Computed properties of Ti4Si3Ge (Cm)

Ti4Si3Ge was modelled from TiSi (Cmcm) by replacing 25% of the Si by Ge in an ordered pattern.

Structure relaxed by r2SCAN in our DFT code. Also run on that structure: RPA@r2SCAN (VASP). Relaxed separately: PBEsol (our DFT code).

Computing times, on virtual CPUs of a shared AMD EPYC server
Method | k-points | One run
r2SCAN (our DFT code) | 8×8×8 | 2.2 min on 1 CPU
PBEsol (our DFT code) | 8×8×8 | 84 s on 1 CPU
r2SCAN+SOC (our DFT code) | 8×8×8 | 5.4 min on 2 CPUs
RPA@r2SCAN (VASP) | n/a | not given
One run is the wall time to compute the 8-atom cell from scratch, at fixed geometry with those k-points, plus any analysis of its bands, orbitals and charges, which differs between methods. The RPA's time for a cell covers about twenty starts of its program, on the primitive cell and several k-meshes, which count as one run.

The RPA's numerical error is about 5 meV per atom in a crystal with a clear gap and 15 in one without, or at times three times that, so it doesn't resolve smaller differences. The density of states is a broadened average over interpolated bands, and can be 20% or more from the value at the Fermi level itself.

data_Ti4Si3Ge
_symmetry_space_group_name_H-M 'Cm'
_symmetry_Int_Tables_number 8
_cell_length_a 7.078
_cell_length_b 7.227
_cell_length_c 5.026
_cell_angle_alpha 90
_cell_angle_beta 110.59
_cell_angle_gamma 90
loop_
_atom_site_label
_atom_site_fract_x
_atom_site_fract_y
_atom_site_fract_z
Ge1 0.8323 0 0.8263
Si1 0.3333 0 0.8347
Si2 0.4177 0.2474 0.1714
Ti1 0.6948 0 0.2808
Ti2 0.1978 0 0.2908
Ti3 0.0532 0.2506 0.7123

Property | Method and value
Formation energy (eV/atom) | r2SCAN gives −0.749, PBEsol gives −0.800, RPA@r2SCAN gives −0.658
Volume per atom (Å³) | r2SCAN gives 15.04, PBEsol gives 14.78
Bulk modulus (GPa) | PBEsol gives 151
Density of states within 0.4 eV of E_F (states/eV per atom) | r2SCAN gives 0.45, PBEsol gives 0.47
Shear modulus (GPa) | PBEsol gives 93
Debye temperature from elasticity (K) | PBEsol gives 586

It has no band gap in r2SCAN, and the states at the Fermi level are mainly Ti d.

At 0 K, r2SCAN finds no imaginary vibration at the zone centre. Its r2SCAN energy of mixing from TiSi and TiGe in the Cmcm structure is +8 meV/atom. In RPA@r2SCAN (VASP), at the r2SCAN geometry, this crystal's energy of mixing from TiSi and TiGe in the Cmcm structure is 7.1 meV/atom.